Sb3AsTe3 (R-3m)

The starting structure is a calculated one, made by putting other elements into a structure from the Materials Project or the Crystallography Open Database and relaxing it with the learned potential PET-OMat.

How was it computed?
VASP relaxed the cell in r2SCAN+D3(BJ), with PBE PAW potentials (As, Sb, Te), a 450 eV cutoff, Gaussian smearing of 0.1 eV.

Computing times, on virtual CPUs of a shared Intel Xeon server
Method | k-points | One run
r2SCAN+D3(BJ) (VASP) | 9×9×9 | 3.5 min on 16 CPUs
SCAN+rVV10 (VASP) | 9×9×9 | 13 min on 6 CPUs
r2SCAN+rVV10 (VASP) | 9×9×9 | 33 min on 4 CPUs
One run is the wall time to compute the 14-atom cell from scratch, at fixed geometry with those k-points, plus any analysis of its bands, orbitals and charges, which differs between methods.

The density of states is a broadened average over interpolated bands, and can be 20% or more from the value at the Fermi level itself.

Where are the atoms?
data_Sb3AsTe3
_symmetry_space_group_name_H-M 'R-3m'
_symmetry_Int_Tables_number 166
_cell_length_a 4.209
_cell_length_b 4.209
_cell_length_c 83.194
_cell_angle_alpha 90
_cell_angle_beta 90
_cell_angle_gamma 120
loop_
_atom_site_label
_atom_site_fract_x
_atom_site_fract_y
_atom_site_fract_z
As1 0 0 0.3212
Sb1 0 0 0.0281
Sb2 0 0 0.2537
Sb3 0 0 0.4611
Te1 0 0 0.1037
Te2 0 0 0.1848
Te3 0 0 0.392

What does the calculation predict?
Property | r2SCAN+D3(BJ)
Formation energy (eV/atom) | −0.072
Volume per atom (Å³) | 30.39
Density of states within 0.4 eV of E_F (states/eV per atom) | 0.21

It has no band gap in r2SCAN+D3(BJ), and the states at the Fermi level are mainly Sb p and Te p. With 12×12×12 k-points in place of 9×9×9, r2SCAN+D3(BJ) gives a density of states within 0.4 eV of E_F of 0.18 states/eV per atom.